Relaxed structures: CaYAu2Ga4

One point defect at a time was put into CaYAu2Ga4: Au-on-Ca antisite; Ga vacancy (site 1 of 2). The perfect cell has 32 atoms. Its lattice was held, and the atoms relaxed.

A neutral Au-on-Ca antisite in CaYAu2Ga4 (Amm2), 32-atom cell, relaxed in r2SCAN:
{"group": "Cmm2", "cell": {"a": 8.993, "b": 13.273, "c": 10.294}, "sites": [["Au", "2a", 0, 0, 0.7107], ["Au", "2a", 0, 0, 0.9816], ["Au", "2b", 0, 0.5, 0.7093], ["Au", "4c", 0.25, 0.25, 0.607], ["Au", "4d", 0.2433, 0, 0.2055], ["Au", "4e", 0, 0.2597, 0.1127], ["Ca", "2b", 0, 0.5, 0.0042], ["Ca", "4d", 0.2481, 0, 0.4982], ["Ga", "4e", 0, 0.0991, 0.2838], ["Ga", "4e", 0, 0.1525, 0.5333], ["Ga", "4e", 0, 0.3487, 0.5348], ["Ga", "4e", 0, 0.4039, 0.2908], ["Ga", "8f", 0.2287, 0.148, 0.029], ["Ga", "8f", 0.2477, 0.4005, 0.7832], ["Y", "4c", 0.25, 0.25, 0.3138], ["Y", "4e", 0, 0.2473, 0.8219]]}

A neutral Au-on-Ca antisite in CaYAu2Ga4 (Amm2), 32-atom cell, relaxed in PBEsol:
{"group": "Cmm2", "cell": {"a": 8.93, "b": 13.172, "c": 10.219}, "sites": [["Au", "2a", 0, 0, 0.7133], ["Au", "2a", 0, 0, 0.9854], ["Au", "2b", 0, 0.5, 0.7099], ["Au", "4c", 0.25, 0.25, 0.6063], ["Au", "4d", 0.2445, 0, 0.2064], ["Au", "4e", 0, 0.2603, 0.112], ["Ca", "2b", 0, 0.5, 0.0037], ["Ca", "4d", 0.2481, 0, 0.4981], ["Ga", "4e", 0, 0.1, 0.2815], ["Ga", "4e", 0, 0.1513, 0.5334], ["Ga", "4e", 0, 0.3491, 0.5352], ["Ga", "4e", 0, 0.4033, 0.2905], ["Ga", "8f", 0.2284, 0.1475, 0.0291], ["Ga", "8f", 0.2478, 0.3997, 0.7824], ["Y", "4c", 0.25, 0.25, 0.3143], ["Y", "4e", 0, 0.2474, 0.8221]]}

A neutral Ga vacancy (site 1 of 2) in CaYAu2Ga4 (Amm2), 32-atom cell, relaxed in r2SCAN:
31
Lattice="-6.6367 -4.4965 0 6.6367 -4.4965 0 0 0 10.2936" pbc="T T T"
Ca 0.005 -4.497 0.025
Y -3.318 -4.497 1.926
Y 3.31 -4.497 1.863
Ga -1.314 -6.756 2.219
Ga 1.307 -6.756 2.194
Ga -1.314 -2.237 2.219
Ga 1.307 -2.237 2.194
Au -6.631 -4.497 2.978
Au -0.002 -4.497 3.016
Au 3.301 -6.737 4.036
Au 3.301 -2.256 4.036
Ga -2.041 -4.497 4.816
Ga 2.006 -4.497 4.816
Ga 4.605 -4.497 4.844
Ga -4.63 -4.497 4.93
Ca -0.015 -6.763 5.164
Ca -0.015 -2.231 5.164
Y -3.378 -6.69 7.069
Y -3.378 -2.303 7.069
Ga -1.339 -4.497 7.324
Ga 1.291 -4.497 7.331
Ga 5.524 -4.497 7.324
Au -0.033 -6.702 8.174
Au -0.033 -2.292 8.174
Au 3.314 -4.497 9.115
Au -3.195 -4.497 9.242
Ga 2.019 -6.775 9.934
Ga 2.019 -2.218 9.934
Ga -2.024 -6.798 9.996
Ga -2.024 -2.195 9.996
Ca -6.58 -4.497 10.203

A neutral Ga vacancy (site 1 of 2) in CaYAu2Ga4 (Amm2), 32-atom cell, relaxed in PBEsol:
31
Lattice="-6.5859 -4.4649 0 6.5859 -4.4649 0 0 0 10.2188" pbc="T T T"
Ca 0.001 -4.465 0.024
Y 3.287 -4.465 1.845
Y -3.299 -4.465 1.902
Ga -1.317 -6.705 2.209
Ga 1.307 -6.705 2.186
Ga -1.317 -2.225 2.209
Ga 1.307 -2.225 2.186
Au -6.58 -4.465 2.961
Au -0.003 -4.465 2.985
Au 3.273 -6.694 4.011
Au 3.273 -2.236 4.011
Ga -2.026 -4.465 4.772
Ga 1.986 -4.465 4.776
Ga 4.581 -4.465 4.806
Ga -4.622 -4.465 4.919
Ca -0.02 -6.701 5.125
Ca -0.02 -2.228 5.125
Y -3.345 -6.648 7.013
Y -3.345 -2.282 7.013
Ga -1.335 -4.465 7.275
Ga 1.295 -4.465 7.285
Ga 5.499 -4.465 7.271
Au -0.026 -6.654 8.11
Au -0.026 -2.276 8.11
Au 3.3 -4.465 9.051
Au -3.192 -4.465 9.163
Ga -1.998 -6.747 9.917
Ga 1.998 -6.723 9.859
Ga -1.998 -2.182 9.917
Ga 1.998 -2.206 9.859
Ca -6.53 -4.465 10.142
